Relaxed structures: MgHfNi4

Biaxial strain was applied to MgHfNi4 in the (001) plane. Positive strain is tensile. The atoms and the rest of the lattice relaxed, so that the only stress is the imposed one.

MgHfNi4 (F-43m), relaxed in optB86b-vdW (VASP):
{"group": "F-43m", "cell": {"a": 6.789}, "sites": [["Hf", "4d", 0.25, 0.25, 0.75], ["Mg", "4a", 0, 0, 0], ["Ni", "16e", 0.1256, 0.1256, 0.3744]]}

MgHfNi4 (F-43m), relaxed in OFR2 (VASP):
{"group": "F-43m", "cell": {"a": 6.747}, "sites": [["Hf", "4c", 0.25, 0.25, 0.25], ["Mg", "4a", 0, 0, 0], ["Ni", "16e", 0.1256, 0.1256, 0.6256]]}

MgHfNi4 (F-43m), -1.2% biaxial strain in the (001) plane, relaxed in r2SCAN (VASP):
{"group": "I-4m2", "cell": {"a": 4.73, "c": 6.859}, "sites": [["Hf", "2d", 0, 0.5, 0.75], ["Mg", "2a", 0, 0, 0], ["Ni", "8i", 0, 0.2514, 0.3745]]}

MgHfNi4 (F-43m), -1.2% biaxial strain in the (001) plane, relaxed in PBEsol (Quantum ESPRESSO):
{"group": "I-4m2", "cell": {"a": 4.716, "c": 6.838}, "sites": [["Hf", "2d", 0, 0.5, 0.75], ["Mg", "2a", 0, 0, 0], ["Ni", "8i", 0, 0.2513, 0.3745]]}

MgHfNi4 (F-43m), -1.2% biaxial strain in the (001) plane, relaxed in optB86b-vdW (VASP):
{"group": "I-4m2", "cell": {"a": 4.743, "c": 6.878}, "sites": [["Hf", "2d", 0, 0.5, 0.75], ["Mg", "2a", 0, 0, 0], ["Ni", "8i", 0, 0.2513, 0.3746]]}

MgHfNi4 (F-43m), -1.2% biaxial strain in the (001) plane, relaxed in OFR2 (VASP):
{"group": "I-4m2", "cell": {"a": 4.714, "c": 6.835}, "sites": [["Hf", "2d", 0, 0.5, 0.75], ["Mg", "2a", 0, 0, 0], ["Ni", "8i", 0, 0.2513, 0.3745]]}

MgHfNi4 (F-43m), -2.4% biaxial strain in the (001) plane, relaxed in r2SCAN (VASP):
{"group": "I-4m2", "cell": {"a": 4.672, "c": 6.95}, "sites": [["Hf", "2d", 0, 0.5, 0.75], ["Mg", "2a", 0, 0, 0], ["Ni", "8i", 0, 0.2516, 0.3747]]}

MgHfNi4 (F-43m), -2.4% biaxial strain in the (001) plane, relaxed in PBEsol (Quantum ESPRESSO):
{"group": "I-4m2", "cell": {"a": 4.659, "c": 6.928}, "sites": [["Hf", "2d", 0, 0.5, 0.75], ["Mg", "2a", 0, 0, 0], ["Ni", "8i", 0, 0.2514, 0.3747]]}

MgHfNi4 (F-43m), -2.4% biaxial strain in the (001) plane, relaxed in optB86b-vdW (VASP):
{"group": "I-4m2", "cell": {"a": 4.686, "c": 6.97}, "sites": [["Hf", "2d", 0, 0.5, 0.75], ["Mg", "2a", 0, 0, 0], ["Ni", "8i", 0, 0.2514, 0.3747]]}

MgHfNi4 (F-43m), -2.4% biaxial strain in the (001) plane, relaxed in OFR2 (VASP):
{"group": "I-4m2", "cell": {"a": 4.657, "c": 6.924}, "sites": [["Hf", "2d", 0, 0.5, 0.75], ["Mg", "2a", 0, 0, 0], ["Ni", "8i", 0, 0.2515, 0.3747]]}

MgHfNi4 (F-43m), -3.6% biaxial strain in the (001) plane, relaxed in r2SCAN (VASP):
{"group": "I-4m2", "cell": {"a": 4.615, "c": 7.045}, "sites": [["Hf", "2d", 0, 0.5, 0.75], ["Mg", "2a", 0, 0, 0], ["Ni", "8i", 0, 0.2518, 0.3749]]}

MgHfNi4 (F-43m), -3.6% biaxial strain in the (001) plane, relaxed in PBEsol (Quantum ESPRESSO):
{"group": "I-4m2", "cell": {"a": 4.602, "c": 7.022}, "sites": [["Hf", "2d", 0, 0.5, 0.75], ["Mg", "2a", 0, 0, 0], ["Ni", "8i", 0, 0.2516, 0.3749]]}

MgHfNi4 (F-43m), -3.6% biaxial strain in the (001) plane, relaxed in optB86b-vdW (VASP):
{"group": "I-4m2", "cell": {"a": 4.628, "c": 7.067}, "sites": [["Hf", "2d", 0, 0.5, 0.75], ["Mg", "2a", 0, 0, 0], ["Ni", "8i", 0, 0.2516, 0.3749]]}

MgHfNi4 (F-43m), -3.6% biaxial strain in the (001) plane, relaxed in OFR2 (VASP):
{"group": "I-4m2", "cell": {"a": 4.599, "c": 7.02}, "sites": [["Hf", "2d", 0, 0.5, 0.75], ["Mg", "2a", 0, 0, 0], ["Ni", "8i", 0, 0.2517, 0.3749]]}

MgHfNi4 (F-43m), -3.6% biaxial strain in the (001) plane, other dimensions held, relaxed in r2SCAN (VASP):
{"group": "I-4m2", "cell": {"a": 4.615, "c": 6.77}, "sites": [["Hf", "2d", 0, 0.5, 0.75], ["Mg", "2a", 0, 0, 0], ["Ni", "8i", 0, 0.2517, 0.3746]]}

MgHfNi4 (F-43m), -3.6% biaxial strain in the (001) plane, other dimensions held, relaxed in PBEsol (Quantum ESPRESSO):
{"group": "I-4m2", "cell": {"a": 4.602, "c": 6.751}, "sites": [["Hf", "2d", 0, 0.5, 0.75], ["Mg", "2a", 0, 0, 0], ["Ni", "8i", 0, 0.2515, 0.3747]]}

MgHfNi4 (F-43m), -3.6% biaxial strain in the (001) plane, other dimensions held, relaxed in optB86b-vdW (VASP):
{"group": "I-4m2", "cell": {"a": 4.628, "c": 6.789}, "sites": [["Hf", "2d", 0, 0.5, 0.75], ["Mg", "2a", 0, 0, 0], ["Ni", "8i", 0, 0.2515, 0.3747]]}

MgHfNi4 (F-43m), -3.6% biaxial strain in the (001) plane, other dimensions held, relaxed in OFR2 (VASP):
{"group": "I-4m2", "cell": {"a": 4.599, "c": 6.747}, "sites": [["Hf", "2d", 0, 0.5, 0.75], ["Mg", "2a", 0, 0, 0], ["Ni", "8i", 0, 0.2516, 0.3747]]}
